Relaxed structures: TiNiAl4

In TiNiAl4, every Ni atom was replaced by Cu or Ru. Each began in the structure of TiNiAl4, and the atoms and the lattice relaxed within its symmetry.

TiNiAl4 (Amm2), relaxed in r2SCAN (our DFT code):
{"group": "Amm2", "cell": {"a": 3.834, "b": 3.925, "c": 11.499}, "sites": [["Al", "2a", 0, 0, 0.4896], ["Al", "2b", 0.5, 0, 0.3287], ["Al", "2b", 0.5, 0, 0.6764], ["Al", "2b", 0.5, 0, 0.9917], ["Ni", "2a", 0, 0, 0.8529], ["Ti", "2a", 0, 0, 0.1607]]}

TiNiAl4 (Amm2), relaxed in LDA (VASP):
{"group": "Amm2", "cell": {"a": 3.783, "b": 3.891, "c": 11.419}, "sites": [["Al", "2a", 0, 0, 0.4901], ["Al", "2b", 0.5, 0, 0.328], ["Al", "2b", 0.5, 0, 0.677], ["Al", "2b", 0.5, 0, 0.9918], ["Ni", "2a", 0, 0, 0.853], ["Ti", "2a", 0, 0, 0.1601]]}

TiNiAl4 (Amm2), relaxed in rMS-RPBEl (VASP):
{"group": "Amm2", "cell": {"a": 3.855, "b": 3.953, "c": 11.612}, "sites": [["Al", "2a", 0, 0, 0.4901], ["Al", "2b", 0.5, 0, 0.3285], ["Al", "2b", 0.5, 0, 0.6769], ["Al", "2b", 0.5, 0, 0.9916], ["Ni", "2a", 0, 0, 0.8518], ["Ti", "2a", 0, 0, 0.1611]]}

TiCuAl4 (Amm2), relaxed in r2SCAN (our DFT code):
{"group": "Amm2", "cell": {"a": 3.85, "b": 3.912, "c": 11.811}, "sites": [["Al", "2a", 0, 0, 0.4947], ["Al", "2b", 0.5, 0, 0.3321], ["Al", "2b", 0.5, 0, 0.6737], ["Al", "2b", 0.5, 0, 0.9959], ["Cu", "2a", 0, 0, 0.8391], ["Ti", "2a", 0, 0, 0.1645]]}

TiCuAl4 (Amm2), relaxed in PBEsol (our DFT code):
{"group": "Amm2", "cell": {"a": 3.825, "b": 3.905, "c": 11.851}, "sites": [["Al", "2a", 0, 0, 0.4957], ["Al", "2b", 0.5, 0, 0.3319], ["Al", "2b", 0.5, 0, 0.6745], ["Al", "2b", 0.5, 0, 0.9958], ["Cu", "2a", 0, 0, 0.8378], ["Ti", "2a", 0, 0, 0.1643]]}

TiCuAl4 (Amm2), relaxed in LDA (VASP):
{"group": "Amm2", "cell": {"a": 3.789, "b": 3.877, "c": 11.767}, "sites": [["Al", "2a", 0, 0, 0.4957], ["Al", "2b", 0.5, 0, 0.3317], ["Al", "2b", 0.5, 0, 0.6748], ["Al", "2b", 0.5, 0, 0.9957], ["Cu", "2a", 0, 0, 0.8379], ["Ti", "2a", 0, 0, 0.1642]]}

TiCuAl4 (Amm2), relaxed in rMS-RPBEl (VASP):
{"group": "Amm2", "cell": {"a": 3.874, "b": 3.942, "c": 11.916}, "sites": [["Al", "2a", 0, 0, 0.4954], ["Al", "2b", 0.5, 0, 0.332], ["Al", "2b", 0.5, 0, 0.6743], ["Al", "2b", 0.5, 0, 0.9957], ["Cu", "2a", 0, 0, 0.8381], ["Ti", "2a", 0, 0, 0.1645]]}

TiCuAl4 (Amm2), relaxed in r2SCAN+rVV10 (our DFT code):
{"group": "Amm2", "cell": {"a": 3.843, "b": 3.905, "c": 11.791}, "sites": [["Al", "2a", 0, 0, 0.4947], ["Al", "2b", 0.5, 0, 0.3321], ["Al", "2b", 0.5, 0, 0.6737], ["Al", "2b", 0.5, 0, 0.9958], ["Cu", "2a", 0, 0, 0.839], ["Ti", "2a", 0, 0, 0.1646]]}

TiRuAl4 (Amm2), relaxed in PBEsol (our DFT code):
{"group": "Amm2", "cell": {"a": 3.871, "b": 3.963, "c": 11.54}, "sites": [["Al", "2a", 0, 0, 0.4921], ["Al", "2b", 0.5, 0, 0.3264], ["Al", "2b", 0.5, 0, 0.6776], ["Al", "2b", 0.5, 0, 0.9931], ["Ru", "2a", 0, 0, 0.8545], ["Ti", "2a", 0, 0, 0.1562]]}

TiRuAl4 (Amm2), relaxed in LDA (VASP):
{"group": "Amm2", "cell": {"a": 3.84, "b": 3.937, "c": 11.462}, "sites": [["Al", "2a", 0, 0, 0.4924], ["Al", "2b", 0.5, 0, 0.3261], ["Al", "2b", 0.5, 0, 0.6777], ["Al", "2b", 0.5, 0, 0.9934], ["Ru", "2a", 0, 0, 0.8546], ["Ti", "2a", 0, 0, 0.1559]]}

TiRuAl4 (Amm2), relaxed in rMS-RPBEl (VASP):
{"group": "Amm2", "cell": {"a": 3.908, "b": 3.995, "c": 11.622}, "sites": [["Al", "2a", 0, 0, 0.4917], ["Al", "2b", 0.5, 0, 0.3269], ["Al", "2b", 0.5, 0, 0.6776], ["Al", "2b", 0.5, 0, 0.9925], ["Ru", "2a", 0, 0, 0.8538], ["Ti", "2a", 0, 0, 0.1575]]}

TiRuAl4 (Amm2), relaxed in r2SCAN+rVV10 (our DFT code):
{"group": "Amm2", "cell": {"a": 3.879, "b": 3.962, "c": 11.535}, "sites": [["Al", "2a", 0, 0, 0.4918], ["Al", "2b", 0.5, 0, 0.327], ["Al", "2b", 0.5, 0, 0.6771], ["Al", "2b", 0.5, 0, 0.9929], ["Ru", "2a", 0, 0, 0.8543], ["Ti", "2a", 0, 0, 0.1569]]}
